Crystal record: Y3TaS7 (Cmcm)

Y3TaS7 was modelled from Y3TaO7 (Cmcm) by replacing O by S.

How was it computed?
Structure relaxed by r2SCAN in a DFT program. Also run on that structure: the hybrid HSE06. Relaxed separately: PBEsol.

Computing times, on virtual CPUs of a shared AMD EPYC server
Method | k-points | One run
r2SCAN | 3×3×2 | 61 s on 1 CPU
PBEsol | 3×3×2 | 48 s on 1 CPU
r2SCAN+D3(BJ) | 3×3×2 | 17 s on 2 CPUs
DD-PBE0 | 2×2×1 | 47 s on 1 CPU
HSE06 | 2×2×2 | 42 s on 2 CPUs
One run is the wall time to compute the 22-atom cell from scratch, at fixed geometry with those k-points, plus any analysis of its bands, orbitals and charges, which differs between methods. One run of DD-PBE0 leaves out the run for its permittivity. Semilocal runs correct the energies, forces and stresses of HSE06 for a coarse k-mesh, and a single run's time leaves them out.

A machine-learned potential finds that this structure, once disturbed, distorts and gains at least 22 meV per atom. The formation energy's elemental references include the S8 molecule. The HSE06 k-mesh is coarse, which can put its gap about 0.05 eV off.

Where are the atoms?
data_Y3TaS7
_symmetry_space_group_name_H-M 'Cmcm'
_symmetry_Int_Tables_number 63
_cell_length_a 8.868
_cell_length_b 12.637
_cell_length_c 9.1
_cell_angle_alpha 90
_cell_angle_beta 90
_cell_angle_gamma 90
loop_
_atom_site_label
_atom_site_fract_x
_atom_site_fract_y
_atom_site_fract_z
S1 0 0.1413 0.75
S2 0 0.5644 0.25
S3 0 0.1267 0.25
S4 0.2006 0.3728 0.0389
Y1 0 0 0
Y2 0.2755 0.219 0.25
Ta1 0 0.5 0

Ta has 6 S at 2.42 Å.

What is known of its stability?
At 0 K, r2SCAN finds it unstable, with imaginary vibration at the zone centre (down to 104i cm⁻¹).

What does the calculation predict?
Property | r2SCAN | HSE06 | PBEsol
Band gap (eV) | 1.09 | 1.58 | 0.76
Formation energy (eV/atom) | −1.920 | n/a | −1.681
Volume per atom (Å³) | 23.18 | n/a | 22.39
Bulk modulus (GPa) | n/a | n/a | 83
Harmonic-mean hole mass (m_e) | 0.82 | 0.75 | n/a
Shear modulus (GPa) | n/a | n/a | 33

In r2SCAN the gap is nearly direct; the valence edge is mainly S p; the conduction edge is mainly Ta d.